Relaxed structures: HfZr2NbN4

In HfZr2NbN4, every Hf atom was replaced by Ti or Ru. Each began in the structure of HfZr2NbN4, and the atoms and the lattice relaxed within its symmetry.

TiZr2NbN4 (Cmmm), held on the lattice of HfZr2NbN4, relaxed in PBEsol (VASP):
{"group": "Cmmm", "cell": {"a": 6.366, "b": 8.993, "c": 3.174}, "sites": [["N", "4h", 0.2421, 0.5, 0.5], ["N", "4i", 0, 0.2548, 0], ["Nb", "2a", 0, 0, 0], ["Ti", "2b", 0, 0.5, 0], ["Zr", "4f", 0.25, 0.25, 0.5]]}
